Pt2S2SeTe (P1)

Pt2S2SeTe was derived from Sn2S2SeTe (Cm; itself made from SnSSe by substitution) by replacing Sn by Pt, then rearranging the S and Te atoms into a pattern of space group P1.

Method
Structure relaxed by rev-vdW-DF2 in the program VASP. Also run on that structure: r2SCAN+rVV10 (VASP) and mTASK (VASP).

Computing times, on virtual CPUs of a shared Intel Xeon server
Method | k-points | One run
rev-vdW-DF2 (VASP) | 6×6×5 | 2.9 min on 12 CPUs
r2SCAN+rVV10 (VASP) | 6×6×5 | 4.9 min on 12 CPUs
mTASK (VASP) | 6×6×5 | 2.6 min on 12 CPUs
HSE06 (VASP) | 6×6×6 | 98 min on 16 CPUs
One run is the wall time to compute the 12-atom cell from scratch, at fixed geometry with those k-points, plus any analysis of its bands, orbitals and charges, which differs between methods. HSE06 (VASP) takes its exact exchange from every second k-point along each axis.

The formation energy's elemental references include the S8 molecule. mTASK is a more strongly nonlocal form of the meta-GGA TASK, made for the gaps of low-dimensional materials. The density of states is a broadened average over interpolated bands, and can be 20% or more from the value at the Fermi level itself.

Structure
The crystal is triclinic (P1). Its primitive cell in POSCAR format:
Pt2S2SeTe
1.0
5.9695 1.8634 -0.5543
-3.0461 -1.8651 -5.2363
-0.0201 7.5135 -0.0078
S Te Se Pt
4 2 2 4
Direct
0.718 0.9652 0.817
0.7105 0.9337 0.3002
0.2148 0.4489 0.0611
0.6084 0.3942 0.6938
0.1812 0.4766 0.5702
0.6417 0.3587 0.1827
0.132 0.8591 0.9284
0.1367 0.8884 0.4426
0.1648 0.1734 0.7597
0.1571 0.158 0.2431
0.6651 0.6645 0.9934
0.6697 0.6791 0.5079

Properties
Property | Method and value
Formation energy (eV/atom) | rev-vdW-DF2 gives −0.401
Volume per atom (Å³) | rev-vdW-DF2 gives 20.65
Density of states within 0.4 eV of E_F (states/eV per atom) | rev-vdW-DF2 gives 0.27, r2SCAN+rVV10 gives 0.23, mTASK gives 0.16

It has no band gap in rev-vdW-DF2.